MnZnGa4O8 (F-43m)

This crystal was modelled from ZnV2O4 (Fd-3m) by replacing V by Ga, then replacing 50% of the Zn by Mn in an ordered pattern.

Structure relaxed by HSE06 in the program VASP. Also run on that structure: rSCAN (GPAW). Relaxed separately: r2SCAN (VASP) and the machine-learned potential MACE-MPA-0.

Computing times, on virtual CPUs of a shared Intel Xeon server
Method | k-points | One run
HSE06 (VASP) | 3×3×3 | not given
r2SCAN (VASP) | 6×6×6 | not given
rSCAN (GPAW) | 6×6×6 | 3.5 min on 8 CPUs
r2SCAN0 (VASP) | 3×3×3 | not given
MACE-MPA-0 | n/a | under 1 s on 1 CPU
PBEsol+DMFT (w2dynamics) | 10×10×10 | not given
One run is the wall time to compute the 14-atom cell from scratch, at fixed geometry with those k-points, plus any analysis of its bands, orbitals and charges, which differs between methods. Semilocal runs correct the energies, forces and stresses of HSE06 (VASP) for a coarse k-mesh, and a single run's time leaves them out. DMFT's k-points and times are for primitive cells, which can have fewer atoms, and one run covers its bands and all the iterations of its loop.

The formation energy's elemental references include antiferromagnetic fcc Mn. The HSE06 k-mesh is coarse, which can put its gap about 0.05 eV off. The spins were started parallel, and another order may lie lower.

Property | HSE06 | r2SCAN | MACE-MPA-0 | rSCAN
Band gap (eV) | 2.86 | 1.31 | n/a | 1.20
Formation energy (eV/atom) | −1.967 | −2.072 | n/a | n/a
Spin moment per atom (μB) | 0.36 | 0.36 | n/a | 0.36
Volume per atom (Å³) | 10.62 | 10.60 | 11.07 | n/a
Bulk modulus (GPa) | n/a | n/a | 163 | n/a
Harmonic-mean electron mass (m_e) | 0.274 | 0.254 | n/a | n/a

In HSE06 the conduction edge is mainly Ga s and O s. r2SCAN0 typically makes a semiconductor's gap 0.7 eV too wide. The hybrid r2SCAN0 in the program VASP disagrees on the band gap, giving 4.01 eV. Dynamical mean-field theory (PBEsol+DMFT in w2dynamics; U = 6.8 eV and J = 0.76 eV on Mn d; a static U of 8 eV on O p) describes the paramagnet at 600 K. Such results depend on U and J, and a gap is typically 0.6 eV off. The paramagnet is an insulator, whose gap is set by a wide band with few states. It has a gap of about 3.3 eV and unscreened d moments of up to 4.8 μB.

At 0 K, MACE-MPA-0 finds no imaginary vibration at the zone centre.

The crystal is cubic, F-43m (No. 216), with a = 8.409 Å. Its sites are O 16e (0.111, 0.111, 0.111), 16e (0.137, 0.137, 0.637); Ga 16e (0.125, 0.125, 0.875); Mn 4c (1/4, 1/4, 1/4); Zn 4b (0, 0, 1/2). Mn has 4 O at 2.02 Å; Zn has 4 O at 2.00 Å; Ga has 6 O at 1.99 to 2.01 Å.